Relaxed structures: HfTiC2

Biaxial strain was applied to HfTiC2 in the (010) plane. Positive strain is tensile. The atoms and the rest of the lattice relaxed, so that the only stress is the imposed one.

HfTiC2 (Pmmn), +0.75% biaxial strain in the (010) plane, relaxed in PBE (GPAW):
{"group": "Pmmn", "origin": 2, "cell": {"a": 3.211, "b": 4.512, "c": 6.409}, "sites": [["C", "2b", 0.25, 0.75, 0.1337], ["C", "2b", 0.25, 0.75, 0.6145], ["Hf", "2a", 0.25, 0.25, 0.1301], ["Ti", "2a", 0.25, 0.25, 0.6213]]}

HfTiC2 (Pmmn), +1.5% biaxial strain in the (010) plane, relaxed in PBE (GPAW):
{"group": "Pmmn", "origin": 2, "cell": {"a": 3.235, "b": 4.497, "c": 6.457}, "sites": [["C", "2b", 0.25, 0.75, 0.1333], ["C", "2b", 0.25, 0.75, 0.6148], ["Hf", "2a", 0.25, 0.25, 0.1303], ["Ti", "2a", 0.25, 0.25, 0.621]]}

HfTiC2 (Pmmn), +2.25% biaxial strain in the (010) plane, relaxed in PBE (GPAW):
{"group": "Pmmn", "origin": 2, "cell": {"a": 3.258, "b": 4.483, "c": 6.504}, "sites": [["C", "2b", 0.25, 0.75, 0.1328], ["C", "2b", 0.25, 0.75, 0.6151], ["Hf", "2a", 0.25, 0.25, 0.1305], ["Ti", "2a", 0.25, 0.25, 0.6207]]}

HfTiC2 (Pmmn), +2.25% biaxial strain in the (010) plane, other dimensions held, relaxed in PBE (GPAW):
{"group": "Pmmn", "origin": 2, "cell": {"a": 3.258, "b": 4.527, "c": 6.504}, "sites": [["C", "2b", 0.25, 0.75, 0.1329], ["C", "2b", 0.25, 0.75, 0.6151], ["Hf", "2a", 0.25, 0.25, 0.1304], ["Ti", "2a", 0.25, 0.25, 0.6209]]}
